Relaxed structures: Rb2AgPS4

One point defect at a time was put into Rb2AgPS4: S vacancy (site 2 of 4); Rb vacancy (7-fold site); Rb interstitial. The perfect cell has 32 atoms. Its lattice was held, and the atoms relaxed.

Rb2AgPS4 (P-1), relaxed in r2SCAN:
{"group": "P-1", "cell": {"a": 6.678, "b": 6.93, "c": 11.017, "alpha": 95.4, "beta": 106.93, "gamma": 111.23}, "sites": [["Ag", "2i", 0.2829, 0.5905, 0.4135], ["P", "2i", 0.3634, 0.6423, 0.7313], ["Rb", "2i", 0.0632, 0.0243, 0.3154], ["Rb", "2i", 0.3512, 0.7288, 0.1017], ["S", "2i", 0.0718, 0.5598, 0.7813], ["S", "2i", 0.3452, 0.3707, 0.6244], ["S", "2i", 0.3545, 0.2323, 0.1044], ["S", "2i", 0.3722, 0.8633, 0.6186]]}

A neutral S vacancy (site 2 of 4) in Rb2AgPS4 (P-1), 32-atom cell, relaxed in r2SCAN:
31
Lattice="-4.1639 -6.4629 -0.0159 3.4561 -2.3721 10.2734 -9.1914 6.4529 -0.0033" pbc="T T T"
S -5.222 1.266 0.823
Rb -6.824 4.482 0.935
S -2.865 -5.154 1.048
Rb -3.871 -1.969 1.07
S -6.511 -4.253 2.254
S -9.206 2.555 2.304
Rb -7.573 -0.542 2.563
P -4.342 1.696 2.595
P -1.854 -4.767 2.755
Rb -0.775 -0.584 3.644
S -5.25 3.235 3.579
S -4.386 -0.039 3.734
S -10.744 -0.082 3.771
S -2.881 -3.514 4.03
Ag -7.698 2.621 4.281
Ag -5.767 -3.409 4.374
Ag -1.493 -5.049 5.787
Ag -4.123 0.927 5.904
S 0.813 -2.219 6.425
S -7.107 1.154 6.375
S -5.63 -2.467 6.564
Rb -9.072 -1.99 6.777
P 1.095 -3.924 7.548
Rb -2.484 -1.884 7.618
P -5.436 -4.29 7.668
S -3.329 1.591 8.037
S -0.76 -4.744 8.059
Rb -3.25 -6.669 9.197
S 2.101 -3.487 9.245
Rb -6.012 -0.346 9.221
S -4.744 -3.594 9.517

A neutral S vacancy (site 2 of 4) in Rb2AgPS4 (P-1), 32-atom cell, relaxed in PBEsol:
31
Lattice="-4.1325 -6.3986 -0.0276 3.3927 -2.3054 10.1266 -9.0482 6.341 0.0212" pbc="T T T"
S -5.159 1.223 0.846
Rb -6.664 4.397 0.947
S -2.878 -5.088 1.019
Rb -3.805 -1.911 1.044
S -6.405 -4.232 2.217
S -9.045 2.475 2.283
Rb -7.445 -0.57 2.593
P -4.261 1.648 2.621
P -1.844 -4.714 2.715
Rb -0.776 -0.579 3.594
S -5.169 3.201 3.606
S -10.626 -0.138 3.775
S -4.29 -0.081 3.767
S -2.839 -3.422 4.004
Ag -5.472 -3.347 4.22
Ag -7.566 2.629 4.224
Ag -1.499 -4.954 5.69
Ag -4.451 0.933 5.957
S -7.062 1.033 6.241
S 0.846 -2.168 6.275
S -5.597 -2.415 6.414
Rb -8.945 -1.944 6.695
P 1.072 -3.873 7.414
Rb -2.504 -1.805 7.445
P -5.432 -4.254 7.5
S -0.801 -4.635 7.935
S -3.355 1.626 7.949
Rb -3.26 -6.596 9.058
S 2.107 -3.457 9.095
Rb -5.942 -0.398 9.122
S -4.677 -3.571 9.341

A neutral Rb vacancy (7-fold site) in Rb2AgPS4 (P-1), 32-atom cell, relaxed in r2SCAN:
31
Lattice="-4.1639 -6.4629 -0.0159 3.4561 -2.3721 10.2734 -9.1914 6.4529 -0.0033" pbc="T T T"
S -5.221 1.383 0.887
Rb -6.757 4.462 1.022
S -2.856 -5.237 1.143
S -6.493 -4.194 2.276
S -9.13 2.395 2.276
Rb -7.348 -0.706 2.54
P -4.284 1.705 2.646
P -1.806 -4.812 2.797
Rb -0.888 -0.633 3.362
S -5.183 3.231 3.703
S -4.318 -0.023 3.782
S -2.749 -3.414 4.009
S -10.765 -0.036 3.953
Ag -7.616 2.597 4.213
Ag -5.352 -3.449 4.277
Ag -4.429 1.096 5.946
Ag -2.193 -4.952 6
S 0.803 -2.387 6.285
S -7.122 0.97 6.267
S -5.6 -2.337 6.474
S -4.688 -5.584 6.653
Rb -9.175 -1.773 6.715
P -8.097 2.393 7.424
P -5.621 -4.044 7.63
Rb -2.359 -1.802 7.692
S -0.724 -4.906 7.965
S -3.437 1.874 8.011
S -7.062 2.849 9.082
Rb -6.141 -0.372 9.248
Rb -3.067 -6.803 9.356
S -4.739 -3.611 9.403

A neutral Rb vacancy (7-fold site) in Rb2AgPS4 (P-1), 32-atom cell, relaxed in PBEsol:
31
Lattice="-4.1325 -6.3986 -0.0276 3.3927 -2.3054 10.1266 -9.0482 6.341 0.0212" pbc="T T T"
S -5.147 1.345 0.922
Rb -6.604 4.391 1.037
S -2.844 -5.17 1.101
S -6.369 -4.17 2.254
S -8.934 2.245 2.262
Rb -7.198 -0.737 2.595
P -4.187 1.66 2.669
P -1.782 -4.786 2.761
Rb -0.849 -0.653 3.25
S -4.213 -0.06 3.823
S -5.076 3.188 3.752
S -10.677 -0.139 3.941
S -2.667 -3.35 3.987
Ag -5.166 -3.445 4.193
Ag -7.483 2.61 4.17
Ag -2.264 -5 5.939
Ag -4.514 1.137 5.916
S 0.805 -2.275 6.148
S -7.069 0.929 6.165
S -5.599 -2.28 6.314
S -4.702 -5.542 6.484
Rb -9.098 -1.71 6.682
P -8.003 2.388 7.333
Rb -2.405 -1.78 7.397
P -5.606 -3.984 7.483
S -0.793 -4.745 7.856
S -3.451 1.898 7.921
S -6.929 2.83 8.973
Rb -6.069 -0.367 9.134
Rb -3.112 -6.7 9.208
S -4.679 -3.553 9.237
